Computed properties of Bi2Sb2Se3Te3 (Cm)

The starting structure is that of Sb2Te3 (R-3m), with half of the Te replaced by Se and half of the Sb replaced by Bi in one ordered arrangement.

How was it computed?
Our DFT code relaxed the cell in PBE+D3(BJ), with our DFT code's soft PAW datasets, plane waves to 420 eV, Gaussian smearing of 0.02 eV. That geometry also served for the hybrid HSE06@PBE (GPAW). A copy was also relaxed with the machine-learned potential PET-MAD-S 1.6+D3(BJ).

Computing times, on virtual CPUs of a shared Intel Xeon (Granite Rapids) server
Method | k-points | One run
PBE+D3(BJ) (our DFT code) | 6×3×6 | 3.7 min on 2 CPUs
r2SCAN+D4 (VASP) | 6×3×6 | not given
HSE06@PBE (GPAW) | 3×2×3 | not given
PET-MAD-S 1.6+D3(BJ) | n/a | under 1 s on 1 CPU
One run is the wall time to compute the 10-atom cell from scratch, at fixed geometry with those k-points, plus any analysis of its bands, orbitals and charges, which differs between methods.

Spin-orbit coupling is left out of the properties listed below, though the crystal holds Bi and Te.

What does the calculation predict?
Property | PBE+D3(BJ) | HSE06@PBE | PET-MAD-S 1.6+D3(BJ)
Band gap (eV) | 0.21 | 0.50 | n/a
Formation energy (eV/atom) | −0.227 | n/a | −0.259
Volume per atom (Å³) | 29.88 | n/a | 30.78
Bulk modulus (GPa) | n/a | n/a | 33

The PBE+D3(BJ) gap is so narrow that the bands may be crossed or inverted.

What is known of its stability?
At 0 K, PBE+D3(BJ) finds no imaginary vibration at the zone centre.

Where are the atoms?
{"space_group": "Cm (No. 8)", "abc_angstrom": [19.657, 4.206, 7.283], "angles": [90, 97.14, 90], "sites": [["Se", "2a", 0.1826, 0, 0.3972], ["Se", "2a", 0.682, 0, 0.8918], ["Se", "2a", 0.8151, 0, 0.6045], ["Sb", "2a", 0.6077, 0, 0.2036], ["Sb", "2a", 0.1065, 0, 0.7019], ["Te", "2a", 0.3035, 0, 0.1007], ["Te", "2a", 0.0047, 0, 0.0025], ["Te", "2a", 0.5068, 0, 0.5011], ["Bi", "2a", 0.8956, 0, 0.3031], ["Bi", "2a", 0.3956, 0, 0.7937]]}